Relaxed structures: CoSi

Films of CoSi with (100) faces were cut to different thicknesses. Each has the bulk's composition, and bare surfaces. The in-plane lattice was held at the bulk's, and all atoms relaxed.

CoSi (Pnma), spin-polarized, relaxed in r2SCAN:
{"group": "Pnma", "cell": {"a": 5.334, "b": 2.887, "c": 5.928}, "sites": [["Co", "4c", 0.0043, 0.25, 0.8042], ["Si", "4c", 0.1868, 0.25, 0.4407]]}

CoSi (Pnma), spin-polarized, relaxed in PBEsol:
{"group": "Pnma", "cell": {"a": 5.284, "b": 2.873, "c": 5.943}, "sites": [["Co", "4c", 0.0042, 0.25, 0.8023], ["Si", "4c", 0.1889, 0.25, 0.4413]]}

CoSi (Pnma), spin-polarized, relaxed in r2SCAN+rVV10:
{"group": "Pnma", "cell": {"a": 5.329, "b": 2.877, "c": 5.918}, "sites": [["Co", "4c", 0.0044, 0.25, 0.8045], ["Si", "4c", 0.1869, 0.25, 0.4408]]}

The (100) surface of CoSi (Pnma), 5.3 Å film, spin-polarized, relaxed in r2SCAN:
8
Lattice="2.8873 0 0 0 5.9277 0 0 0 17.6371" pbc="T T F"
Si 2.166 3.284 6.524
Co 2.166 1.113 7.439
Co 0.722 4.86 7.476
Si 0.722 2.599 8.447
Si 2.166 5.563 9.19
Co 2.166 1.896 10.161
Co 0.722 4.076 10.198
Si 0.722 0.32 11.113

The (100) surface of CoSi (Pnma), 5.3 Å film, spin-polarized, relaxed in PBEsol:
8
Lattice="2.8734 0 0 0 5.943 0 0 0 17.6371" pbc="T T F"
Si 2.155 3.291 6.541
Co 2.155 1.156 7.468
Co 0.718 4.837 7.492
Si 0.718 2.602 8.481
Si 2.155 5.574 9.156
Co 2.155 1.865 10.145
Co 0.718 4.128 10.169
Si 0.718 0.319 11.097

The (100) surface of CoSi (Pnma), 5.3 Å film, spin-polarized, relaxed in r2SCAN+rVV10:
8
Lattice="2.8769 0 0 0 5.9179 0 0 0 17.6371" pbc="T T F"
Si 2.158 3.278 6.518
Co 2.158 1.107 7.436
Co 0.719 4.854 7.477
Si 0.719 2.597 8.446
Si 2.158 5.555 9.191
Co 2.158 1.895 10.16
Co 0.719 4.066 10.201
Si 0.719 0.319 11.119

The (100) surface of CoSi (Pnma), 7.9 Å film, spin-polarized, relaxed in r2SCAN:
12
Lattice="2.8873 0 0 0 5.9277 0 0 0 20.2783" pbc="T T F"
Si 2.166 3.264 6.508
Co 2.166 1.111 7.41
Co 0.722 4.83 7.456
Si 0.722 2.573 8.44
Si 2.166 5.581 9.149
Co 2.166 1.824 10.125
Co 0.722 4.104 10.153
Si 0.722 0.347 11.129
Si 2.166 3.355 11.838
Co 2.166 1.097 12.822
Co 0.722 4.817 12.869
Si 0.722 2.663 13.771

The (100) surface of CoSi (Pnma), 7.9 Å film, spin-polarized, relaxed in PBEsol:
12
Lattice="2.8734 0 0 0 5.943 0 0 0 20.2783" pbc="T T F"
Si 2.155 3.3 6.552
Co 2.155 1.176 7.447
Co 0.718 4.819 7.495
Si 0.718 2.581 8.472
Si 2.155 5.605 9.13
Co 2.155 1.817 10.142
Co 0.718 4.126 10.136
Si 0.718 0.338 11.148
Si 2.155 3.362 11.806
Co 2.155 1.124 12.783
Co 0.718 4.767 12.832
Si 0.718 2.643 13.726

The (100) surface of CoSi (Pnma), 7.9 Å film, spin-polarized, relaxed in r2SCAN+rVV10:
12
Lattice="2.8769 0 0 0 5.9179 0 0 0 20.2783" pbc="T T F"
Si 2.158 3.259 6.502
Co 2.158 1.106 7.409
Co 0.719 4.825 7.458
Si 0.719 2.571 8.439
Si 2.158 5.572 9.15
Co 2.158 1.823 10.124
Co 0.719 4.095 10.155
Si 0.719 0.346 11.128
Si 2.158 3.347 11.839
Co 2.158 1.093 12.82
Co 0.719 4.812 12.87
Si 0.719 2.659 13.777

The (100) surface of CoSi (Pnma), 10.6 Å film, spin-polarized, relaxed in r2SCAN:
16
Lattice="2.8873 0 0 0 5.9277 0 0 0 22.9196" pbc="T T F"
Si 2.166 3.262 6.462
Co 2.166 1.117 7.374
Co 0.722 4.851 7.405
Si 0.722 2.595 8.417
Si 2.166 5.581 9.116
Co 2.166 1.827 10.095
Co 0.722 4.119 10.147
Si 0.722 0.36 11.105
Si 2.166 3.324 11.815
Co 2.166 1.155 12.772
Co 0.722 4.791 12.825
Si 0.722 2.617 13.804
Si 2.166 5.559 14.502
Co 2.166 1.887 15.514
Co 0.722 4.081 15.546
Si 0.722 0.298 16.457

The (100) surface of CoSi (Pnma), 10.6 Å film, spin-polarized, relaxed in PBEsol:
16
Lattice="2.8734 0 0 0 5.943 0 0 0 22.9196" pbc="T T F"
Si 2.155 3.299 6.545
Co 2.155 1.181 7.445
Co 0.718 4.816 7.493
Si 0.718 2.589 8.467
Si 2.155 5.6 9.121
Co 2.155 1.808 10.12
Co 0.718 4.128 10.142
Si 0.718 0.349 11.127
Si 2.155 3.321 11.793
Co 2.155 1.157 12.777
Co 0.718 4.78 12.8
Si 0.718 2.628 13.798
Si 2.155 5.561 14.452
Co 2.155 1.845 15.426
Co 0.718 4.153 15.475
Si 0.718 0.328 16.375

The (100) surface of CoSi (Pnma), 10.6 Å film, spin-polarized, relaxed in r2SCAN+rVV10:
16
Lattice="2.8769 0 0 0 5.9179 0 0 0 22.9196" pbc="T T F"
Si 2.158 3.257 6.459
Co 2.158 1.112 7.375
Co 0.719 4.844 7.411
Si 0.719 2.592 8.418
Si 2.158 5.573 9.118
Co 2.158 1.825 10.096
Co 0.719 4.11 10.148
Si 0.719 0.359 11.106
Si 2.158 3.318 11.814
Co 2.158 1.151 12.771
Co 0.719 4.784 12.824
Si 0.719 2.614 13.801
Si 2.158 5.551 14.502
Co 2.158 1.885 15.508
Co 0.719 4.071 15.544
Si 0.719 0.298 16.46
